Relaxed structures: Ti2Ni2GeSi3

Biaxial strain was applied to Ti2Ni2GeSi3 in the (001) plane. Positive strain is tensile. Indices refer to the conventional cell of the ordered crystal (Pm). The atoms and the rest of the lattice relaxed, so that the only stress is the imposed one.

Ti2Ni2GeSi3 (Pm), +1% biaxial strain in the (001) plane, relaxed in PBE (VASP):
{"group": "Pm", "cell": {"a": 5.97, "b": 2.933, "c": 6.519, "beta": 90.45}, "sites": [["Ge", "1b", 0.314, 0.5, 0.9201], ["Ni", "1a", 0.5189, 0, 0.6768], ["Ni", "1a", 0.9922, 0, 0.8132], ["Si", "1a", 0.1794, 0, 0.4881], ["Si", "1a", 0.6804, 0, 0.0195], ["Si", "1b", 0.8219, 0.5, 0.576], ["Ti", "1b", 0.4982, 0.5, 0.31], ["Ti", "1b", 0.995, 0.5, 0.1963]]}

Ti2Ni2GeSi3 (Pm), +2% biaxial strain in the (001) plane, relaxed in PBE (VASP):
{"group": "Pm", "cell": {"a": 6.029, "b": 2.963, "c": 6.462, "beta": 90.47}, "sites": [["Ge", "1b", 0.314, 0.5, 0.9184], ["Ni", "1a", 0.5193, 0, 0.6761], ["Ni", "1a", 0.9923, 0, 0.814], ["Si", "1a", 0.1791, 0, 0.4873], ["Si", "1a", 0.6804, 0, 0.0207], ["Si", "1b", 0.8218, 0.5, 0.5774], ["Ti", "1b", 0.498, 0.5, 0.3113], ["Ti", "1b", 0.9951, 0.5, 0.1948]]}

Ti2Ni2GeSi3 (Pm), +3% biaxial strain in the (001) plane, relaxed in PBE (VASP):
{"group": "Pm", "cell": {"a": 6.088, "b": 2.992, "c": 6.404, "beta": 90.5}, "sites": [["Ge", "1b", 0.314, 0.5, 0.9166], ["Ni", "1a", 0.5196, 0, 0.6754], ["Ni", "1a", 0.9921, 0, 0.8147], ["Si", "1a", 0.179, 0, 0.4865], ["Si", "1a", 0.6807, 0, 0.0221], ["Si", "1b", 0.8215, 0.5, 0.5787], ["Ti", "1b", 0.4978, 0.5, 0.3125], ["Ti", "1b", 0.9953, 0.5, 0.1935]]}

Ti2Ni2GeSi3 (Pm), +3% biaxial strain in the (001) plane, other dimensions held, relaxed in PBE (VASP):
{"group": "Pm", "cell": {"a": 6.088, "b": 2.992, "c": 6.577, "beta": 90.44}, "sites": [["Ge", "1b", 0.3132, 0.5, 0.9187], ["Ni", "1a", 0.5186, 0, 0.6776], ["Ni", "1a", 0.9908, 0, 0.8113], ["Si", "1a", 0.1803, 0, 0.4868], ["Si", "1a", 0.6818, 0, 0.0206], ["Si", "1b", 0.8208, 0.5, 0.578], ["Ti", "1b", 0.4996, 0.5, 0.3112], ["Ti", "1b", 0.995, 0.5, 0.1958]]}
